Computed properties of SrMn2Te3 (P-3m1)

This crystal was built from SrCa2Te3 (P-3m1) by replacing Ca by Pb, then replacing Pb by Mn.

The geometry is from HSE06 (VASP, 520 eV cutoff) under symmetry constraints. Single-point runs followed with r2SCAN+SOC (VASP). Values from r2SCAN (VASP) follow a separate relaxation.

Computing times, on virtual CPUs of a shared Intel Xeon server
Method | k-points | One run
HSE06 (VASP) | 5×5×2 | not given
r2SCAN (VASP) | 9×9×3 | not given
r2SCAN+SOC (VASP) | 9×9×3 | not given
MS2 (GPAW) | 9×9×3 | 2.7 min on 8 CPUs
mTASK (VASP) | 9×9×3 | not given
One run is the wall time to compute the 6-atom cell from scratch, at fixed geometry with those k-points, plus any analysis of its bands, orbitals and charges, which differs between methods. Semilocal runs correct the energies, forces and stresses of HSE06 (VASP) for a coarse k-mesh, and a single run's time leaves them out.

The formation energy's elemental references include antiferromagnetic fcc Mn. The HSE06 k-mesh is coarse, which can put its gap about 0.05 eV off. Bulk SrMn2Te3 was computed with parallel spins. At its relaxed geometry under PBEsol, the lower of two antiparallel starts ends about 75 meV per magnetic atom lower, so the moment, gap and stability given are not the ground state's.

Method | Band gap (eV) | Formation energy (eV/atom) | Spin moment per atom (μB) | Volume per atom (Å³)
HSE06 | 1.13 | −1.040 | 1.67 | 29.12
r2SCAN | 0.63 | −0.965 | 1.67 | 29.07
r2SCAN+SOC | 0.42 | n/a | 1.67 | n/a

PBEsol in the program VASP disagrees on the formation energy, giving −0.457 eV/atom. The machine-learned potential PET-OMat-S disagrees on the formation energy, giving −0.568 eV/atom.

At 0 K, the machine-learned potential PET-OMat-S finds no imaginary vibration in a supercell of 24 atoms.

The crystal is trigonal (P-3m1). Its primitive cell in POSCAR format:
SrMn2Te3
1.0
4.3422 0 0
-2.1711 3.7604 0
0 0 10.7001
Mn Sr Te
2 1 3
Direct
0.3333 0.6667 0.3448
0.6667 0.3333 0.6552
0 0 0
0 0 0.5
0.3333 0.6667 0.8022
0.6667 0.3333 0.1978